Crystal record: Nb2WRu4Co (C2/m)

The starting structure is that of NbRu3 (Pm-3m), with 1/6 of the Ru replaced by Co and 1/6 of the Ru replaced by W in one ordered arrangement.

Method
r2SCAN: meta-GGA DFT (VASP), gave the structure
RPA@r2SCAN: random-phase approximation (VASP), at the r2SCAN geometry
PET-OMat-S: machine-learned potential, relaxed for itself

Computing times, on virtual CPUs of a shared Intel Xeon server
Method | k-points | One run
r2SCAN (VASP) | 9×9×10 | 6.1 min on 16 CPUs
RPA@r2SCAN (VASP) | n/a | 4 h on 16 CPUs
PET-OMat-S | n/a | under 1 s on 1 CPU
One run is the wall time to compute the 8-atom cell from scratch, at fixed geometry with those k-points, plus any analysis of its bands, orbitals and charges, which differs between methods. The RPA's time for a cell covers about twenty starts of its program, on the primitive cell and several k-meshes, which count as one run.

The properties listed below are for a state with no moment on Co. The RPA's numerical error is about 5 meV per atom in a crystal with a clear gap and 15 in one without, or at times three times that, so it doesn't resolve smaller differences. Its formation energies count from magnetic elements whose own energies can be 0.1 to 0.2 eV per atom off. The density of states is a broadened average over interpolated bands, and can be 20% or more from the value at the Fermi level itself.

Properties
Property | Method and value
Formation energy (eV/atom) | r2SCAN gives −0.022, RPA@r2SCAN gives −0.029, PET-OMat-S gives −0.024
Volume per atom (Å³) | r2SCAN gives 14.48, PET-OMat-S gives 14.80
Bulk modulus (GPa) | PET-OMat-S gives 248
Density of states at E_F (states/eV per atom) | r2SCAN gives 1.02

It has no band gap in r2SCAN.

Stability
At 0 K, PET-OMat-S finds it unstable, with imaginary vibration at the zone centre (down to 26i cm⁻¹).

Structure
{"space_group": "C2/m (No. 12)", "abc_angstrom": [7.535, 7.852, 5.422], "angles": [90, 133.75, 90], "sites": [["Co", "2a", 0, 0, 0], ["Nb", "4e", 0.25, 0.25, 0], ["Ru", "4f", 0.25, 0.25, 0.5], ["Ru", "2c", 0, 0, 0.5], ["Ru", "2b", 0, 0.5, 0], ["W", "2d", 0, 0.5, 0.5]]}